Relaxed structures: HfNi11P

One point defect at a time was put into HfNi11P: Ni vacancy (next to 2 Hf, 9 Ni and 1 P); Ni vacancy (next to 1 Hf, 12 Ni and 1 P). The perfect cell has 26 atoms. Its lattice was held, and the atoms relaxed.

HfNi11P (C2/m), relaxed in r2SCAN:
{"group": "C2/m", "cell": {"a": 4.56, "b": 11.347, "c": 5.976, "beta": 109.63}, "sites": [["Hf", "2a", 0, 0, 0], ["Ni", "2c", 0, 0, 0.5], ["Ni", "4e", 0.25, 0.25, 0], ["Ni", "8j", 0.0933, 0.3929, 0.2215], ["Ni", "8j", 0.1594, 0.176, 0.3501], ["P", "2d", 0, 0.5, 0.5]]}

HfNi11P (C2/m), relaxed in PBEsol:
{"group": "C2/m", "cell": {"a": 4.549, "b": 11.313, "c": 5.967, "beta": 109.69}, "sites": [["Hf", "2a", 0, 0, 0], ["Ni", "2c", 0, 0, 0.5], ["Ni", "4e", 0.25, 0.25, 0], ["Ni", "8j", 0.0938, 0.3929, 0.221], ["Ni", "8j", 0.1609, 0.1758, 0.3503], ["P", "2d", 0, 0.5, 0.5]]}

A neutral Ni vacancy (next to 2 Hf, 9 Ni and 1 P) in HfNi11P (C2/m), 26-atom cell, relaxed in r2SCAN:
25
Lattice="-2.2802 -5.6735 0.0023 -2.5587 0 -5.6259 6.562 0 -5.6349" pbc="T T T"
Ni 1.778 -3.71 -9.281
Ni 0.664 -5.662 -8.386
Ni 1.934 -2.01 -7.583
Ni -0.25 -3.609 -7.528
Ni -2.518 -4.449 -6.934
Ni 1.996 -4.442 -6.851
Ni -0.307 -1.187 -6.852
Ni 4.304 -1.217 -6.873
Hf 4.264 -5.655 -5.669
Hf 2.022 -0.02 -5.652
Ni -3.678 -2.862 -5.628
Ni -1.397 -2.806 -5.585
Ni 3.154 -2.846 -5.627
Ni 0.859 -2.697 -5.514
Ni -2.592 -4.56 -4.459
Ni 4.334 -1.22 -4.404
Ni 1.965 -4.426 -4.346
Ni -0.309 -3.744 -3.676
Ni 2.124 -1.983 -3.616
Ni -2.382 -1.9 -3.649
Ni 0.899 -0.061 -2.852
P 3.234 -0.051 -2.864
P -1.312 -0.027 -2.865
Ni -2.334 -3.674 -2.018
Ni -0.042 -2.048 -2

A neutral Ni vacancy (next to 2 Hf, 9 Ni and 1 P) in HfNi11P (C2/m), 26-atom cell, relaxed in PBEsol:
25
Lattice="-2.2747 -5.6563 0.0039 -2.5486 0 -5.6142 6.5502 0 -5.6297" pbc="T T T"
Ni 1.794 -3.701 -9.264
Ni 0.673 -5.644 -8.373
Ni 1.925 -2 -7.571
Ni -0.245 -3.603 -7.509
Ni -2.508 -4.426 -6.929
Ni 4.297 -1.216 -6.866
Ni 1.988 -4.429 -6.83
Ni -0.306 -1.173 -6.826
Hf 4.256 -5.639 -5.662
Ni -3.667 -2.857 -5.619
Ni -1.392 -2.798 -5.576
Ni 3.15 -2.836 -5.619
Hf 2.023 -0.022 -5.641
Ni 0.862 -2.675 -5.494
Ni -2.579 -4.566 -4.467
Ni 4.331 -1.213 -4.405
Ni 1.965 -4.408 -4.337
Ni -0.306 -3.73 -3.673
Ni 2.137 -1.98 -3.6
Ni -2.38 -1.901 -3.643
Ni 0.908 -0.061 -2.855
P 3.233 -0.053 -2.858
P -1.304 -0.026 -2.857
Ni -2.342 -3.672 -2.019
Ni -0.046 -2.034 -2.003

A neutral Ni vacancy (next to 1 Hf, 12 Ni and 1 P) in HfNi11P (C2/m), 26-atom cell, relaxed in r2SCAN:
25
Lattice="-2.2802 -5.6735 0.0023 -2.5587 0 -5.6259 6.562 0 -5.6349" pbc="T T T"
Ni 1.773 -3.668 -9.282
Ni 3.956 -2.029 -9.331
Ni 0.742 -5.667 -8.455
P 3.031 -5.61 -8.414
P 0.756 -0.069 -8.419
Ni 1.921 -1.974 -7.596
Ni -0.251 -3.656 -7.54
Ni 4.325 -1.263 -6.959
Ni -2.501 -4.463 -6.907
Ni 1.974 -4.492 -6.783
Ni -0.31 -1.202 -6.83
Ni -1.423 -2.844 -5.601
Ni 3.125 -2.829 -5.627
Hf 1.996 -0.019 -5.632
Ni 0.841 -2.808 -5.544
Ni 4.295 -1.172 -4.463
Ni -2.583 -4.461 -4.423
Ni -0.336 -1.191 -4.351
Ni 1.931 -4.403 -4.291
Ni 2.096 -1.973 -3.624
Ni -1.207 -5.617 -2.885
Ni 0.027 -2.069 -2.054
Ni -2.373 -3.717 -1.991
Ni -1.152 -2.87 -0.058
Hf -0.01 -0.014 -0.015

A neutral Ni vacancy (next to 1 Hf, 12 Ni and 1 P) in HfNi11P (C2/m), 26-atom cell, relaxed in PBEsol:
25
Lattice="-2.2747 -5.6563 0.0039 -2.5486 0 -5.6142 6.5502 0 -5.6297" pbc="T T T"
Ni 1.775 -3.652 -9.265
Ni 3.973 -2.017 -9.309
Ni 0.753 -5.648 -8.446
P 0.768 -0.064 -8.395
Ni 1.923 -1.965 -7.58
Ni -0.259 -3.654 -7.533
Ni -2.5 -4.451 -6.882
Ni 4.311 -1.254 -6.935
Ni 1.975 -4.473 -6.781
Ni -0.311 -1.204 -6.825
Ni -1.415 -2.837 -5.591
Ni 3.123 -2.824 -5.616
Hf 1.995 -0.013 -5.619
Hf 6.538 -0.014 -5.642
Ni 0.842 -2.803 -5.543
Ni 4.288 -1.172 -4.45
Ni -2.58 -4.445 -4.409
Ni -0.323 -1.184 -4.358
Ni 1.928 -4.396 -4.294
Ni 2.091 -1.97 -3.624
Ni -1.194 -5.596 -2.889
P -3.514 -5.609 -2.769
Ni 0.012 -2.06 -2.06
Ni -2.361 -3.706 -1.981
Ni -1.147 -2.853 -0.051
